Monoclinic K4NiO4 from first principles

This crystal was built from Rb4NiO4 (C2/m) by replacing Rb by K.

VASP relaxed the cell in r2SCAN, with PBE PAW potentials (O, K_sv, Ni), a 520 eV cutoff, Gaussian smearing of 0.1 eV. That geometry also served for the hybrid HSE06 (VASP). A copy was also relaxed with PBEsol (VASP) and the machine-learned potential PET-OMat-S.

Computing times, on virtual CPUs of a shared Intel Xeon server
Method | k-points | One run
r2SCAN (VASP) | 6×6×5 | 4.3 min on 12 CPUs
PBEsol (VASP) | 6×6×5 | 4.3 min on 2 CPUs
SCAN+rVV10 (VASP) | 6×6×5 | 12 min on 6 CPUs
HSE06 (VASP) | 4×4×3 | 19 min on 16 CPUs
PET-OMat-S | n/a | under 1 s on 1 CPU
One run is the wall time to compute the 9-atom cell from scratch, at fixed geometry with those k-points, plus any analysis of its bands, orbitals and charges, which differs between methods.

The density of states is a broadened average over interpolated bands, and can be 20% or more from the value at the Fermi level itself. Bulk K4NiO4 was computed with parallel spins. At its relaxed geometry under PBEsol, one antiparallel start ends about 30 meV per magnetic atom higher, and no other order was tried.

Band gap (eV): r2SCAN gives 0.15, HSE06 gives 1.41, PBEsol gives 0.00
Formation energy (eV/atom): r2SCAN gives −1.279, PBEsol gives −1.149
Spin moment per atom (μB): r2SCAN gives 0.22, HSE06 gives 0.22, PBEsol gives 0.22
Volume per atom (Å³): r2SCAN gives 17.52, PBEsol gives 17.39, PET-OMat-S gives 18.87
Bulk modulus (GPa): PET-OMat-S gives 28
Density of states at E_F (states/eV per atom): PBEsol gives 0.99

The r2SCAN gap is so narrow that the bands may be crossed or inverted. PBEsol+DMFT in the program w2dynamics has no result, as its Monte Carlo chains stayed in different states.

At 0 K, PET-OMat-S finds no imaginary vibration in a supercell of 72 atoms.

The crystal is monoclinic (C2/m). Its primitive cell in extended XYZ format, in Å:
9
Lattice="4.411 -3.1133 0.0637 4.411 3.1133 0.0637 -1.5373 0 5.7196" pbc="T T T"
O 5.021 -1.84 1.193
O 2.264 1.84 4.654
O 2.264 -1.84 4.654
O 5.021 1.84 1.193
Ni 0 0 0
K 0.742 0 3.45
K 6.542 0 2.397
K 3.103 0 0.887
K 4.182 0 4.96